Relaxed structures: Cs2GeBr6

Films of Cs2GeBr6 were cut with (110) or (111) faces. Each has the bulk's composition, and bare surfaces. Indices refer to the conventional cell of the ordered crystal (Fm-3m). The in-plane lattice was held at the bulk's, and all atoms relaxed.

The (110) surface of Cs2GeBr6 (Fm-3m), 15.1 Å film, relaxed in HSE06:
36
Lattice="7.7755 0 0 0 10.9962 0 0 0 27.825" pbc="T T F"
Br 2.112 5.498 6.403
Br 5.663 5.498 6.403
Ge 3.888 5.498 8.094
Cs 0 2.963 8.236
Br 3.888 3.009 8.163
Cs 0 8.034 8.236
Br 3.888 7.987 8.163
Br 2.138 5.498 9.935
Br 5.637 5.498 9.935
Br 1.75 0 10.146
Br 6.025 0 10.146
Ge 0 0 11.923
Br 0 2.49 11.944
Br 0 8.506 11.944
Cs 3.888 2.764 11.964
Cs 3.888 8.232 11.964
Br 1.764 0 13.675
Br 6.011 0 13.675
Br 2.123 5.498 14.151
Br 5.652 5.498 14.151
Cs 0 2.734 15.861
Br 3.888 3.008 15.881
Ge 3.888 5.498 15.902
Br 3.888 7.988 15.881
Cs 0 8.262 15.861
Br 2.137 5.498 17.679
Br 5.638 5.498 17.679
Br 1.749 0 17.89
Br 6.026 0 17.89
Cs 3.888 2.535 19.59
Cs 3.888 8.461 19.59
Ge 0 0 19.731
Br 0 2.489 19.662
Br 0 8.507 19.662
Br 1.775 0 21.422
Br 6 0 21.422

The (110) surface of Cs2GeBr6 (Fm-3m), 15.1 Å film, relaxed in PBEsol:
36
Lattice="7.5316 0 0 0 10.6512 0 0 0 27.825" pbc="T T F"
Br 1.988 5.326 6.558
Br 5.544 5.326 6.558
Br 3.766 2.831 8.321
Ge 3.766 5.326 8.25
Br 3.766 7.82 8.321
Cs 0 2.836 8.384
Cs 0 7.816 8.384
Br 2.016 5.326 10.094
Br 5.515 5.326 10.094
Br 1.755 0 10.221
Br 5.776 0 10.221
Ge 0 0 12.002
Br 0 2.494 12.019
Cs 3.766 2.673 12.024
Cs 3.766 7.979 12.024
Br 0 8.157 12.019
Br 1.767 0 13.757
Br 5.765 0 13.757
Br 1.999 5.326 14.068
Br 5.532 5.326 14.068
Cs 0 2.653 15.801
Br 3.766 2.831 15.806
Ge 3.766 5.326 15.823
Br 3.766 7.82 15.806
Cs 0 7.998 15.801
Br 2.01 5.326 17.604
Br 5.521 5.326 17.604
Br 1.749 0 17.731
Br 5.782 0 17.731
Cs 3.766 2.49 19.441
Cs 3.766 8.161 19.441
Br 0 2.494 19.504
Br 0 8.157 19.504
Ge 0 0 19.575
Br 1.778 0 21.267
Br 5.753 0 21.267

The (110) surface of Cs2GeBr6 (Fm-3m), 15.1 Å film, relaxed in r2SCAN:
36
Lattice="7.6603 0 0 0 10.8333 0 0 0 27.825" pbc="T T F"
Br 2.048 5.417 6.449
Br 5.612 5.417 6.449
Ge 3.83 5.417 8.146
Br 3.83 2.911 8.218
Br 3.83 7.922 8.218
Cs 0 2.876 8.285
Cs 0 7.957 8.285
Br 2.07 5.417 9.999
Br 5.59 5.417 9.999
Br 1.765 0 10.186
Br 5.896 0 10.186
Ge 0 0 11.974
Br 0 2.504 11.987
Cs 3.83 2.721 11.992
Cs 3.83 8.112 11.992
Br 0 8.33 11.987
Br 1.774 0 13.734
Br 5.886 0 13.734
Br 2.056 5.417 14.091
Br 5.604 5.417 14.091
Cs 0 2.696 15.833
Br 3.83 2.913 15.838
Br 3.83 7.92 15.838
Cs 0 8.138 15.833
Ge 3.83 5.417 15.851
Br 2.066 5.417 17.639
Br 5.595 5.417 17.639
Br 1.76 0 17.826
Br 5.901 0 17.826
Cs 3.83 2.541 19.54
Cs 3.83 8.293 19.54
Br 0 2.506 19.607
Br 0 8.328 19.607
Ge 0 0 19.679
Br 1.782 0 21.376
Br 5.879 0 21.376

The (111) surface of Cs2GeBr6 (Fm-3m), 12.3 Å film, relaxed in HSE06:
18
Lattice="7.7755 0 0 -3.8877 6.7338 0 0 0 22.2242" pbc="T T F"
Br 3.888 0.204 6.496
Br 2.12 3.265 6.496
Br 5.655 3.265 6.496
Cs 0 0 6.563
Ge 3.888 2.245 7.901
Br 2.133 1.231 9.375
Br 5.642 1.231 9.375
Br 3.888 4.271 9.375
Cs 0 4.489 9.523
Cs 3.888 2.245 12.701
Br 0 2.463 12.849
Br -1.755 5.502 12.849
Br 1.755 5.502 12.849
Ge 0 4.489 14.323
Cs 0 0 15.661
Br -1.767 3.469 15.729
Br 1.767 3.469 15.729
Br 0 6.53 15.729

The (111) surface of Cs2GeBr6 (Fm-3m), 12.3 Å film, relaxed in PBEsol:
18
Lattice="7.5316 0 0 -3.7658 6.5225 0 0 0 22.2242" pbc="T T F"
Br 3.766 0.129 6.594
Br 1.994 3.197 6.594
Br 5.537 3.197 6.594
Cs 0 0 6.663
Ge 3.766 2.174 8.002
Br 2.009 1.16 9.477
Br 5.523 1.16 9.477
Br 3.766 4.203 9.477
Cs 0 4.348 9.571
Cs 3.766 2.174 12.653
Br 0 2.32 12.747
Br -1.757 5.363 12.747
Br 1.757 5.363 12.747
Ge 0 4.348 14.222
Cs 0 0 15.562
Br -1.771 3.326 15.63
Br 1.771 3.326 15.63
Br 0 6.394 15.63

The (111) surface of Cs2GeBr6 (Fm-3m), 12.3 Å film, relaxed in r2SCAN:
18
Lattice="7.6603 0 0 -3.8302 6.634 0 0 0 22.2242" pbc="T T F"
Br 3.83 0.159 6.536
Br 2.053 3.237 6.536
Br 5.607 3.237 6.536
Cs 0 0 6.574
Ge 3.83 2.211 7.951
Br 2.064 1.192 9.429
Br 5.596 1.192 9.429
Br 3.83 4.25 9.429
Cs 0 4.423 9.55
Cs 3.83 2.211 12.674
Br 0 2.384 12.795
Br -1.766 5.442 12.795
Br 1.766 5.442 12.795
Ge 0 4.423 14.274
Cs 0 0 15.65
Br -1.777 3.397 15.689
Br 1.777 3.397 15.689
Br 0 6.475 15.689
